Relaxed structures: Bi2Te3

In Bi2Te3, one Te atom in 21 (3-fold site) was replaced by S or As. All runs used one cell of 35 atoms, in which the atoms and the lattice relaxed.

Bi2Te3 (R-3m), relaxed in optB88-vdW (CP2K):
{"group": "R-3m", "cell": {"a": 4.481, "c": 31.863}, "sites": [["Bi", "6c", 0, 0, 0.3986], ["Te", "3a", 0, 0, 0], ["Te", "6c", 0, 0, 0.2135]]}

S substituting for Te (3-fold site) in Bi2Te3 (R-3m), 1 in 21, relaxed in r2SCAN+D3(BJ) (our DFT code) (doubtful):
{"group": "R3", "cell": {"a": 11.571, "c": 31.568}, "sites": [["Bi", "3a", 0, 0, 0.3989], ["Bi", "3a", 0, 0, 0.6025], ["Bi", "9b", 0.0465, 0.2375, 0.2686], ["Bi", "9b", 0.0501, 0.2388, 0.0659], ["Bi", "9b", 0.1428, 0.7127, 0.6021], ["Bi", "9b", 0.1504, 0.713, 0.3982], ["S", "3a", 0, 0, 0.7729], ["Te", "3a", 0, 0, 0.0002], ["Te", "3a", 0, 0, 0.2142], ["Te", "9b", 0.0462, 0.2356, 0.8807], ["Te", "9b", 0.0481, 0.2405, 0.6667], ["Te", "9b", 0.0493, 0.241, 0.4528], ["Te", "9b", 0.1392, 0.7093, 0.0012], ["Te", "9b", 0.1428, 0.7177, 0.7862], ["Te", "9b", 0.1436, 0.7158, 0.2147]]}

S substituting for Te (3-fold site) in Bi2Te3 (R-3m), 1 in 21, relaxed in rVV10 (our DFT code):
{"group": "R3", "cell": {"a": 11.822, "c": 31.246}, "sites": [["Bi", "3a", 0, 0, 0.3991], ["Bi", "3a", 0, 0, 0.5997], ["Bi", "9b", 0.046, 0.8093, 0.0662], ["Bi", "9b", 0.0463, 0.8178, 0.2666], ["Bi", "9b", 0.1417, 0.4292, 0.3997], ["Bi", "9b", 0.1446, 0.4278, 0.5993], ["S", "3a", 0, 0, 0.2236], ["Te", "3a", 0, 0, 0.7888], ["Te", "3a", 0, 0, 0.9998], ["Te", "9b", 0.0417, 0.8051, 0.6653], ["Te", "9b", 0.0493, 0.8104, 0.4549], ["Te", "9b", 0.051, 0.8095, 0.8776], ["Te", "9b", 0.1409, 0.4262, 0], ["Te", "9b", 0.1418, 0.4257, 0.2109], ["Te", "9b", 0.1448, 0.4321, 0.7891]]}

S substituting for Te (3-fold site) in Bi2Te3 (R-3m), 1 in 21, relaxed in HSE06+D3(BJ) (our DFT code):
{"group": "R3", "cell": {"a": 11.378, "c": 30.199}, "sites": [["Bi", "3a", 0, 0, 0.4006], ["Bi", "3a", 0, 0, 0.6009], ["Bi", "9b", 0.0451, 0.2372, 0.2665], ["Bi", "9b", 0.0504, 0.239, 0.0674], ["Bi", "9b", 0.1424, 0.7126, 0.6004], ["Bi", "9b", 0.1505, 0.713, 0.4004], ["S", "3a", 0, 0, 0.7776], ["Te", "3a", 0, 0, 0.0003], ["Te", "3a", 0, 0, 0.2098], ["Te", "9b", 0.0457, 0.2337, 0.8764], ["Te", "9b", 0.048, 0.2405, 0.6668], ["Te", "9b", 0.0491, 0.2404, 0.457], ["Te", "9b", 0.1385, 0.7083, 0.0013], ["Te", "9b", 0.1431, 0.7175, 0.7902], ["Te", "9b", 0.1439, 0.716, 0.2107]]}

S substituting for Te (3-fold site) in Bi2Te3 (R-3m), 1 in 21, relaxed in optB88-vdW (CP2K):
{"group": "R3", "cell": {"a": 11.805, "c": 31.786}, "sites": [["Bi", "3a", 0, 0, 0.3996], ["Bi", "3a", 0, 0, 0.6017], ["Bi", "9b", 0.0459, 0.2374, 0.2678], ["Bi", "9b", 0.0503, 0.239, 0.0665], ["Bi", "9b", 0.1426, 0.7127, 0.6013], ["Bi", "9b", 0.1508, 0.7128, 0.3992], ["S", "3a", 0, 0, 0.7746], ["Te", "3a", 0, 0, 0.0002], ["Te", "3a", 0, 0, 0.2128], ["Te", "9b", 0.0461, 0.235, 0.8793], ["Te", "9b", 0.048, 0.2405, 0.6667], ["Te", "9b", 0.0494, 0.2411, 0.4542], ["Te", "9b", 0.1388, 0.7087, 0.0013], ["Te", "9b", 0.1429, 0.7178, 0.7874], ["Te", "9b", 0.1437, 0.716, 0.2134]]}

As substituting for Te (3-fold site) in Bi2Te3 (R-3m), 1 in 21, relaxed in r2SCAN+D3(BJ) (our DFT code):
{"group": "R3", "cell": {"a": 11.573, "c": 31.222}, "sites": [["As", "3a", 0, 0, 0.7859], ["Bi", "3a", 0, 0, 0.3978], ["Bi", "3a", 0, 0, 0.6007], ["Bi", "9b", 0.0441, 0.2358, 0.2686], ["Bi", "9b", 0.05, 0.2394, 0.0648], ["Bi", "9b", 0.1423, 0.7146, 0.6005], ["Bi", "9b", 0.1562, 0.7119, 0.403], ["Te", "3a", 0, 0, 0.2125], ["Te", "3a", 0, 0, 0.9998], ["Te", "9b", 0.0473, 0.2387, 0.4535], ["Te", "9b", 0.0476, 0.2366, 0.8788], ["Te", "9b", 0.0479, 0.2394, 0.6664], ["Te", "9b", 0.1423, 0.7132, 0.9991], ["Te", "9b", 0.1432, 0.7148, 0.2129], ["Te", "9b", 0.1444, 0.7172, 0.7869]]}

As substituting for Te (3-fold site) in Bi2Te3 (R-3m), 1 in 21, relaxed in rVV10 (our DFT code):
{"group": "R3", "cell": {"a": 11.825, "c": 31.105}, "sites": [["As", "3a", 0, 0, 0.789], ["Bi", "3a", 0, 0, 0.3991], ["Bi", "3a", 0, 0, 0.5992], ["Bi", "9b", 0.0439, 0.236, 0.2675], ["Bi", "9b", 0.0497, 0.2393, 0.0659], ["Bi", "9b", 0.1423, 0.7146, 0.5994], ["Bi", "9b", 0.1562, 0.7126, 0.4044], ["Te", "3a", 0, 0, 0.2101], ["Te", "3a", 0, 0, 0.9996], ["Te", "9b", 0.0471, 0.2387, 0.4558], ["Te", "9b", 0.0475, 0.2359, 0.8764], ["Te", "9b", 0.0478, 0.239, 0.6663], ["Te", "9b", 0.1422, 0.7129, 0.9991], ["Te", "9b", 0.1431, 0.7152, 0.2105], ["Te", "9b", 0.1441, 0.7165, 0.789]]}

As substituting for Te (3-fold site) in Bi2Te3 (R-3m), 1 in 21, relaxed in HSE06+D3(BJ) (our DFT code):
{"group": "R3", "cell": {"a": 11.352, "c": 30.098}, "sites": [["As", "3a", 0, 0, 0.2094], ["Bi", "3a", 0, 0, 0.4007], ["Bi", "3a", 0, 0, 0.6009], ["Bi", "9b", 0.0452, 0.8229, 0.2619], ["Bi", "9b", 0.0479, 0.8088, 0.0676], ["Bi", "9b", 0.1405, 0.431, 0.3995], ["Bi", "9b", 0.144, 0.427, 0.6006], ["Te", "3a", 0, 0, 0.0005], ["Te", "3a", 0, 0, 0.7909], ["Te", "9b", 0.0444, 0.8067, 0.6674], ["Te", "9b", 0.0496, 0.8104, 0.4572], ["Te", "9b", 0.0501, 0.8112, 0.8765], ["Te", "9b", 0.1422, 0.4284, 0.2098], ["Te", "9b", 0.1424, 0.4278, 0.0003], ["Te", "9b", 0.1453, 0.4313, 0.7917]]}

As substituting for Te (3-fold site) in Bi2Te3 (R-3m), 1 in 21, relaxed in optB88-vdW (CP2K):
{"group": "R3", "cell": {"a": 11.809, "c": 31.559}, "sites": [["As", "3a", 0, 0, 0.2132], ["Bi", "3a", 0, 0, 0.4], ["Bi", "3a", 0, 0, 0.6015], ["Bi", "9b", 0.0456, 0.8225, 0.263], ["Bi", "9b", 0.0481, 0.8092, 0.0667], ["Bi", "9b", 0.1417, 0.4308, 0.3985], ["Bi", "9b", 0.1438, 0.4275, 0.6014], ["Te", "3a", 0, 0, 0.0002], ["Te", "3a", 0, 0, 0.7884], ["Te", "9b", 0.0463, 0.809, 0.6677], ["Te", "9b", 0.0482, 0.8098, 0.4547], ["Te", "9b", 0.0504, 0.8112, 0.8789], ["Te", "9b", 0.1416, 0.428, 0.2122], ["Te", "9b", 0.1418, 0.4272, 0.0004], ["Te", "9b", 0.1447, 0.4304, 0.7888]]}
